Relaxed structures: La4Ti3O12

In La4Ti3O12, every La atom was replaced by Sc or Lu. Each began in the structure of La4Ti3O12, and the atoms and the lattice relaxed within its symmetry.

Lu4Ti3O12 (R-3), held on the lattice of La4Ti3O12, relaxed in PBE:
{"group": "R-3", "cell": {"a": 5.597, "c": 26.38}, "sites": [["Lu", "6c", 0, 0, 0.146], ["Lu", "6c", 0, 0, 0.2759], ["O", "18f", 0.002, 0.3993, 0.292], ["O", "18f", 0.0114, 0.6174, 0.8782], ["Ti", "3a", 0, 0, 0], ["Ti", "6c", 0, 0, 0.419]]}
